Relaxed structures: HfNb2N3

Hydrostatic pressure was applied to HfNb2N3. The atoms and the lattice relaxed at each pressure.

HfNb2N3 (P2/m), unstable to distortion according to a learned potential, relaxed in PBE (VASP):
{"group": "P2/m", "cell": {"a": 5.485, "b": 3.148, "c": 7.705, "beta": 90.08}, "sites": [["Hf", "2n", 0.3282, 0.5, 0.665], ["N", "1f", 0, 0.5, 0.5], ["N", "1g", 0.5, 0, 0.5], ["N", "2m", 0.1712, 0, 0.8335], ["N", "2n", 0.3393, 0.5, 0.1639], ["Nb", "1b", 0, 0.5, 0], ["Nb", "1d", 0.5, 0, 0], ["Nb", "2m", 0.1684, 0, 0.3245]]}

HfNb2N3 (P2/m), unstable to distortion according to a learned potential, relaxed in WC (SIESTA):
{"group": "P2/m", "cell": {"a": 5.456, "b": 3.133, "c": 7.668, "beta": 90.08}, "sites": [["Hf", "2n", 0.3288, 0.5, 0.6652], ["N", "1f", 0, 0.5, 0.5], ["N", "1g", 0.5, 0, 0.5], ["N", "2m", 0.1708, 0, 0.8335], ["N", "2n", 0.3387, 0.5, 0.1643], ["Nb", "1b", 0, 0.5, 0], ["Nb", "1d", 0.5, 0, 0], ["Nb", "2m", 0.1681, 0, 0.3256]]}

HfNb2N3 (P2/m), at 5 GPa, relaxed in r2SCAN (VASP):
{"group": "P2/m", "cell": {"a": 5.451, "b": 3.121, "c": 7.638, "beta": 90.12}, "sites": [["Hf", "2n", 0.3272, 0.5, 0.6637], ["N", "1f", 0, 0.5, 0.5], ["N", "1g", 0.5, 0, 0.5], ["N", "2m", 0.1744, 0, 0.8326], ["N", "2n", 0.3423, 0.5, 0.164], ["Nb", "1b", 0, 0.5, 0], ["Nb", "1d", 0.5, 0, 0], ["Nb", "2m", 0.1679, 0, 0.3229]]}

HfNb2N3 (P2/m), at 5 GPa, relaxed in PBE (VASP):
{"group": "P2/m", "cell": {"a": 5.454, "b": 3.131, "c": 7.663, "beta": 90.08}, "sites": [["Hf", "2n", 0.3288, 0.5, 0.6653], ["N", "1f", 0, 0.5, 0.5], ["N", "1g", 0.5, 0, 0.5], ["N", "2m", 0.1709, 0, 0.8337], ["N", "2n", 0.3388, 0.5, 0.164], ["Nb", "1b", 0, 0.5, 0], ["Nb", "1d", 0.5, 0, 0], ["Nb", "2m", 0.1681, 0, 0.3252]]}

HfNb2N3 (P2/m), at 5 GPa, relaxed in WC (SIESTA):
{"group": "P2/m", "cell": {"a": 5.425, "b": 3.117, "c": 7.629, "beta": 90.08}, "sites": [["Hf", "2n", 0.3292, 0.5, 0.6653], ["N", "1f", 0, 0.5, 0.5], ["N", "1g", 0.5, 0, 0.5], ["N", "2m", 0.1705, 0, 0.8337], ["N", "2n", 0.3382, 0.5, 0.1643], ["Nb", "1b", 0, 0.5, 0], ["Nb", "1d", 0.5, 0, 0], ["Nb", "2m", 0.1678, 0, 0.326]]}

HfNb2N3 (P2/m), at 10 GPa, relaxed in r2SCAN (VASP):
{"group": "P2/m", "cell": {"a": 5.422, "b": 3.107, "c": 7.601, "beta": 90.12}, "sites": [["Hf", "2n", 0.3277, 0.5, 0.6641], ["N", "1f", 0, 0.5, 0.5], ["N", "1g", 0.5, 0, 0.5], ["N", "2m", 0.1739, 0, 0.8328], ["N", "2n", 0.3416, 0.5, 0.1641], ["Nb", "1b", 0, 0.5, 0], ["Nb", "1d", 0.5, 0, 0], ["Nb", "2m", 0.1677, 0, 0.3236]]}

HfNb2N3 (P2/m), at 10 GPa, relaxed in PBE (VASP):
{"group": "P2/m", "cell": {"a": 5.424, "b": 3.116, "c": 7.624, "beta": 90.08}, "sites": [["Hf", "2n", 0.3291, 0.5, 0.6655], ["N", "1f", 0, 0.5, 0.5], ["N", "1g", 0.5, 0, 0.5], ["N", "2m", 0.1706, 0, 0.8339], ["N", "2n", 0.3383, 0.5, 0.1641], ["Nb", "1b", 0, 0.5, 0], ["Nb", "1d", 0.5, 0, 0], ["Nb", "2m", 0.1678, 0, 0.3259]]}

HfNb2N3 (P2/m), at 10 GPa, relaxed in WC (SIESTA):
{"group": "P2/m", "cell": {"a": 5.399, "b": 3.103, "c": 7.592, "beta": 90.08}, "sites": [["Hf", "2n", 0.3296, 0.5, 0.6656], ["N", "1f", 0, 0.5, 0.5], ["N", "1g", 0.5, 0, 0.5], ["N", "2m", 0.1702, 0, 0.8339], ["N", "2n", 0.3378, 0.5, 0.1645], ["Nb", "1b", 0, 0.5, 0], ["Nb", "1d", 0.5, 0, 0], ["Nb", "2m", 0.1676, 0, 0.3266]]}

HfNb2N3 (P2/m), at 15 GPa, relaxed in r2SCAN (VASP):
{"group": "P2/m", "cell": {"a": 5.395, "b": 3.093, "c": 7.567, "beta": 90.11}, "sites": [["Hf", "2n", 0.3281, 0.5, 0.6643], ["N", "1f", 0, 0.5, 0.5], ["N", "1g", 0.5, 0, 0.5], ["N", "2m", 0.1735, 0, 0.833], ["N", "2n", 0.3411, 0.5, 0.1642], ["Nb", "1b", 0, 0.5, 0], ["Nb", "1d", 0.5, 0, 0], ["Nb", "2m", 0.1675, 0, 0.3243]]}

HfNb2N3 (P2/m), at 15 GPa, relaxed in PBE (VASP):
{"group": "P2/m", "cell": {"a": 5.394, "b": 3.103, "c": 7.588, "beta": 90.04}, "sites": [["Hf", "2n", 0.3295, 0.5, 0.6659], ["N", "1f", 0, 0.5, 0.5], ["N", "1g", 0.5, 0, 0.5], ["N", "2m", 0.1702, 0, 0.834], ["N", "2n", 0.3378, 0.5, 0.1643], ["Nb", "1b", 0, 0.5, 0], ["Nb", "1d", 0.5, 0, 0], ["Nb", "2m", 0.1676, 0, 0.3265]]}

HfNb2N3 (P2/m), at 15 GPa, relaxed in WC (SIESTA):
{"group": "P2/m", "cell": {"a": 5.374, "b": 3.089, "c": 7.558, "beta": 90.07}, "sites": [["Hf", "2n", 0.3296, 0.5, 0.6657], ["N", "1f", 0, 0.5, 0.5], ["N", "1g", 0.5, 0, 0.5], ["N", "2m", 0.1699, 0, 0.8341], ["N", "2n", 0.3375, 0.5, 0.1646], ["Nb", "1b", 0, 0.5, 0], ["Nb", "1d", 0.5, 0, 0], ["Nb", "2m", 0.1673, 0, 0.327]]}
